Relaxed structures: CdZn2S3

Films of CdZn2S3 with (100) faces were cut to different thicknesses. Each has the bulk's composition, and bare surfaces. Indices refer to the conventional cell of the ordered crystal (I-4m2). The in-plane lattice was held at the bulk's, and all atoms relaxed.

CdZn2S3 (I-4m2), relaxed in PBE (GPAW):
{"group": "I-4m2", "cell": {"a": 3.941, "c": 16.948}, "sites": [["Cd", "2a", 0, 0, 0], ["S", "2d", 0, 0.5, 0.75], ["S", "4f", 0, 0.5, 0.0944], ["Zn", "4e", 0, 0, 0.3281]]}

The (100) surface of CdZn2S3 (I-4m2), 3.9 Å film, relaxed in PBE (GPAW):
12
Lattice="3.9408 0 0 0 16.9481 0 0 0 14.9723" pbc="T T F"
S 0 1.79 6.339
S 0 7.081 6.308
S 0 12.92 6.402
Zn 1.97 2.704 7.118
Cd 1.97 8.27 7.191
Zn 1.97 13.842 7.183
Zn 0 5.368 7.789
Cd 0 16.744 7.781
Zn 0 11.178 7.854
S 1.97 4.446 8.57
S 1.97 10.264 8.634
S 1.97 15.555 8.664

The (100) surface of CdZn2S3 (I-4m2), 5.9 Å film, relaxed in PBE (GPAW):
18
Lattice="3.9408 0 0 0 16.9481 0 0 0 16.9445" pbc="T T F"
S 0 1.646 6.316
S 0 6.878 6.393
S 0 12.761 6.43
Cd 1.97 8.272 6.826
Zn 1.97 2.689 6.866
Zn 1.97 13.833 6.908
Cd 0 0.248 8.472
S 1.97 4.371 8.472
Zn 0 5.746 8.472
S 1.97 10.193 8.472
Zn 0 11.555 8.472
S 1.97 15.551 8.472
Zn 1.97 13.833 10.036
Zn 1.97 2.689 10.079
Cd 1.97 8.272 10.119
S 0 12.761 10.515
S 0 1.646 10.629
S 0 6.878 10.552

The (100) surface of CdZn2S3 (I-4m2), 7.9 Å film, relaxed in PBE (GPAW):
24
Lattice="3.9408 0 0 0 16.9481 0 0 0 18.9168" pbc="T T F"
S 0 1.696 6.282
S 0 6.824 6.346
S 0 12.793 6.414
Cd 1.97 8.174 6.937
Zn 1.97 2.68 6.95
Zn 1.97 13.804 7.017
Cd 0 0.157 8.277
Zn 0 5.657 8.348
Zn 0 11.463 8.331
S 1.97 10.134 8.47
S 1.97 4.322 8.569
S 1.97 15.51 8.566
S 0 12.796 10.348
S 0 1.66 10.446
S 0 7.036 10.351
Zn 1.97 2.989 10.586
Cd 1.97 8.631 10.64
Zn 1.97 14.131 10.568
Zn 0 5.33 11.9
Zn 0 11.155 11.966
Cd 0 16.648 11.979
S 1.97 4.318 12.503
S 1.97 10.17 12.635
S 1.97 15.298 12.57
